Relaxed structures: PtPd4Cu3

One point defect at a time was put into PtPd4Cu3: Cu vacancy (site 1 of 3); Cu-on-Pt antisite; Pd-on-Pt antisite. The perfect cell has 32 atoms. Its lattice was held, and the atoms relaxed.

PtPd4Cu3 (Pmma), relaxed in r2SCAN:
{"group": "Pmma", "cell": {"a": 8.851, "b": 5.385, "c": 4.638}, "sites": [["Cu", "2d", 0, 0.5, 0.5], ["Cu", "2e", 0.25, 0, 0.8364], ["Cu", "2f", 0.25, 0.5, 0.8398], ["Pd", "4g", 0, 0.2538, 0], ["Pd", "4k", 0.25, 0.2521, 0.3444], ["Pt", "2c", 0, 0, 0.5]]}

PtPd4Cu3 (Pmma), relaxed in PBEsol:
{"group": "Pmma", "cell": {"a": 8.788, "b": 5.353, "c": 4.605}, "sites": [["Cu", "2d", 0, 0.5, 0.5], ["Cu", "2e", 0.25, 0, 0.8363], ["Cu", "2f", 0.25, 0.5, 0.8388], ["Pd", "4g", 0, 0.2535, 0], ["Pd", "4k", 0.25, 0.252, 0.3429], ["Pt", "2c", 0, 0, 0.5]]}

A neutral Cu vacancy (site 1 of 3) in PtPd4Cu3 (Pmma), 32-atom cell, relaxed in r2SCAN:
{"group": "C2/m", "cell": {"a": 9.277, "b": 10.769, "c": 8.851, "beta": 90.0}, "sites": [["Cu", "2a", 0, 0, 0], ["Cu", "2b", 0, 0.5, 0], ["Cu", "2d", 0, 0.5, 0.5], ["Cu", "4i", 0.1707, 0.5, 0.7461], ["Cu", "4i", 0.1711, 0, 0.754], ["Cu", "8j", 0.1685, 0.2505, 0.7491], ["Pd", "8j", 0.0753, 0.1228, 0.2543], ["Pd", "8j", 0.0787, 0.3758, 0.2487], ["Pd", "8j", 0.2447, 0.1224, 0.5029], ["Pd", "8j", 0.2498, 0.3768, 0.9966], ["Pt", "4g", 0, 0.2486, 0], ["Pt", "4h", 0, 0.2539, 0.5]]}

A neutral Cu vacancy (site 1 of 3) in PtPd4Cu3 (Pmma), 32-atom cell, relaxed in PBEsol:
{"group": "C2/m", "cell": {"a": 9.211, "b": 10.707, "c": 8.788, "beta": 90.0}, "sites": [["Cu", "2a", 0, 0, 0], ["Cu", "2b", 0, 0.5, 0], ["Cu", "2d", 0, 0.5, 0.5], ["Cu", "4i", 0.1704, 0.5, 0.7463], ["Cu", "4i", 0.1707, 0, 0.7535], ["Cu", "8j", 0.1686, 0.2505, 0.7491], ["Pd", "8j", 0.0759, 0.1228, 0.2542], ["Pd", "8j", 0.0792, 0.3757, 0.2489], ["Pd", "8j", 0.245, 0.1225, 0.5027], ["Pd", "8j", 0.2498, 0.3767, 0.9969], ["Pt", "4g", 0, 0.2486, 0], ["Pt", "4h", 0, 0.2532, 0.5]]}

A neutral Cu-on-Pt antisite in PtPd4Cu3 (Pmma), 32-atom cell, relaxed in r2SCAN:
{"group": "C2/m", "cell": {"a": 9.277, "b": 10.769, "c": 8.851, "beta": 90.0}, "sites": [["Cu", "2c", 0, 0, 0.5], ["Cu", "4g", 0, 0.2493, 0], ["Cu", "4h", 0, 0.2525, 0.5], ["Cu", "4i", 0.1709, 0, 0.7516], ["Cu", "4i", 0.1713, 0.5, 0.7464], ["Cu", "8j", 0.1726, 0.2512, 0.749], ["Pd", "8j", 0.0719, 0.1254, 0.2553], ["Pd", "8j", 0.077, 0.3736, 0.2495], ["Pd", "8j", 0.2442, 0.1259, 0.5028], ["Pd", "8j", 0.2496, 0.1268, 0.0029], ["Pt", "2a", 0, 0, 0], ["Pt", "2b", 0, 0.5, 0], ["Pt", "2d", 0, 0.5, 0.5]]}

A neutral Cu-on-Pt antisite in PtPd4Cu3 (Pmma), 32-atom cell, relaxed in PBEsol:
{"group": "C2/m", "cell": {"a": 9.211, "b": 10.707, "c": 8.788, "beta": 90.0}, "sites": [["Cu", "2c", 0, 0, 0.5], ["Cu", "4g", 0, 0.2493, 0], ["Cu", "4h", 0, 0.252, 0.5], ["Cu", "4i", 0.1703, 0, 0.751], ["Cu", "4i", 0.1709, 0.5, 0.7469], ["Cu", "8j", 0.1716, 0.251, 0.749], ["Pd", "8j", 0.0735, 0.1254, 0.2547], ["Pd", "8j", 0.0779, 0.3737, 0.2495], ["Pd", "8j", 0.245, 0.1259, 0.5023], ["Pd", "8j", 0.2496, 0.1267, 0.0025], ["Pt", "2a", 0, 0, 0], ["Pt", "2b", 0, 0.5, 0], ["Pt", "2d", 0, 0.5, 0.5]]}

A neutral Pd-on-Pt antisite in PtPd4Cu3 (Pmma), 32-atom cell, relaxed in r2SCAN:
{"group": "C2/m", "cell": {"a": 9.277, "b": 10.769, "c": 8.851, "beta": 90.0}, "sites": [["Cu", "4g", 0, 0.2498, 0], ["Cu", "4h", 0, 0.2502, 0.5], ["Cu", "4i", 0.1685, 0, 0.7504], ["Cu", "4i", 0.1689, 0.5, 0.7492], ["Cu", "8j", 0.1696, 0.2493, 0.7494], ["Pd", "2c", 0, 0, 0.5], ["Pd", "8j", 0.0778, 0.1263, 0.2501], ["Pd", "8j", 0.0779, 0.374, 0.2498], ["Pd", "8j", 0.2497, 0.3731, 0.9994], ["Pd", "8j", 0.2499, 0.373, 0.5001], ["Pt", "2a", 0, 0, 0], ["Pt", "2b", 0, 0.5, 0], ["Pt", "2d", 0, 0.5, 0.5]]}

A neutral Pd-on-Pt antisite in PtPd4Cu3 (Pmma), 32-atom cell, relaxed in PBEsol:
{"group": "C2/m", "cell": {"a": 9.211, "b": 10.707, "c": 8.788, "beta": 90.0}, "sites": [["Cu", "4g", 0, 0.2498, 0], ["Cu", "4h", 0, 0.2501, 0.5], ["Cu", "4i", 0.1683, 0, 0.7502], ["Cu", "4i", 0.1687, 0.5, 0.7493], ["Cu", "8j", 0.1691, 0.2494, 0.7495], ["Pd", "2c", 0, 0, 0.5], ["Pd", "8j", 0.0786, 0.1262, 0.2502], ["Pd", "8j", 0.0787, 0.374, 0.2499], ["Pd", "8j", 0.2498, 0.3732, 0.9995], ["Pd", "8j", 0.2499, 0.3731, 0.5001], ["Pt", "2a", 0, 0, 0], ["Pt", "2b", 0, 0.5, 0], ["Pt", "2d", 0, 0.5, 0.5]]}
